Trigonal In5GaAlAs7 from first principles

The starting structure is that of InAs (Fm-3m), with 1/7 of the In replaced by Ga and 1/7 of the In replaced by Al in one ordered arrangement.

Method
Structure relaxed by r2SCAN in the program VASP. Relaxed separately: PBEsol (VASP) and the machine-learned potential PET-MAD-S 1.6.

Computing times, on virtual CPUs of a shared Intel Xeon server
Method | k-points | One run
r2SCAN (VASP) | 9×9×9 | 6.6 min on 16 CPUs
PBEsol (VASP) | 9×9×9 | 3 min on 16 CPUs
MS-B86bl (VASP) | 9×9×9 | 11 min on 8 CPUs
HSE06 (VASP) | 5×5×5 | 2.6 h on 16 CPUs
PET-MAD-S 1.6 | n/a | under 1 s on 1 CPU
One run is the wall time to compute the 14-atom cell from scratch, at fixed geometry with those k-points, plus any analysis of its bands, orbitals and charges, which differs between methods.

A machine-learned potential finds that this structure, once disturbed, distorts and gains at least 61 meV per atom. The density of states is a broadened average over interpolated bands, and can be 20% or more from the value at the Fermi level itself.

Properties
Formation energy (eV/atom): r2SCAN gives −0.145, PBEsol gives −0.078, PET-MAD-S 1.6 gives −0.135
Volume per atom (Å³): r2SCAN gives 21.71, PBEsol gives 21.39, PET-MAD-S 1.6 gives 21.70
Bulk modulus (GPa): PET-MAD-S 1.6 gives 68
Density of states within 0.4 eV of E_F (states/eV per atom): r2SCAN gives 0.44, PBEsol gives 0.47

It has no band gap in r2SCAN, and the states at the Fermi level are mainly As p.

Stability
At 0 K, PET-MAD-S 1.6 finds no imaginary vibration in a supercell of 56 atoms.

Structure
The crystal is trigonal, R3m (No. 160, hexagonal axes), with a = 3.936 Å, c = 67.971 Å. Its sites are Al 3a (0, 0, 0.6418); Ga 3a (0, 0, 0.2158); As 3a (0, 0, 0.9954), 3a (0, 0, 0.7125), 3a (0, 0, 0.4284), 3a (0, 0, 0.1445), 3a (0, 0, 0.8611), 3a (0, 0, 0.5703), 3a (0, 0, 0.2879); In 3a (0, 0, 0.3546), 3a (0, 0, 0.0704), 3a (0, 0, 0.7863), 3a (0, 0, 0.5023), 3a (0, 0, 0.9290).